Crystal record: W2Re2S3Te5 (Pm)

W2Re2S3Te5 was modelled from W2Mo2S3Te5 (Pm; itself made from MoTe2 by substitution) by replacing Mo by Re.

Method
VASP relaxed the cell in rev-vdW-DF2, with PBE PAW potentials (S, Te, W_sv, Re), a 450 eV cutoff, Gaussian smearing of 0.1 eV.

Computing times, on virtual CPUs of a shared server
Method | k-points | One run
rev-vdW-DF2 (VASP) | 6×10×3 | 3 min on 8 CPUs
r2SCAN+rVV10 (VASP) | 6×10×3 | 7.4 min on 4 CPUs
One run is the wall time to compute the 12-atom cell from scratch, at fixed geometry with those k-points, plus any analysis of its bands, orbitals and charges, which differs between methods.

The density of states is a broadened average over interpolated bands, and can be 20% or more from the value at the Fermi level itself. The formation energy's elemental references include the S8 molecule.

Structure
The crystal is monoclinic (Pm). Its primitive cell in extended XYZ format, in Å:
12
Lattice="5.9744 0 0.0878 0 3.3284 0 0.2106 0 13.6707" pbc="T T T"
S 5.081 1.664 4.993
S 2.125 0 2.056
S 2.058 0 5.192
Re 3.902 0 3.644
Re 2.413 0 10.193
Te 4.134 0 8.148
Te 5.139 1.664 1.856
Te 4.059 0 12.29
Te 1.086 1.664 8.492
Te 1.039 1.664 11.853
W 4.797 1.664 10.232
W 1.276 1.664 3.604

Properties
Property | rev-vdW-DF2
Formation energy (eV/atom) | −0.190
Volume per atom (Å³) | 22.65
Density of states within 0.4 eV of E_F (states/eV per atom) | 0.39

It has no band gap in rev-vdW-DF2, and the states at the Fermi level are mainly Re d and W d.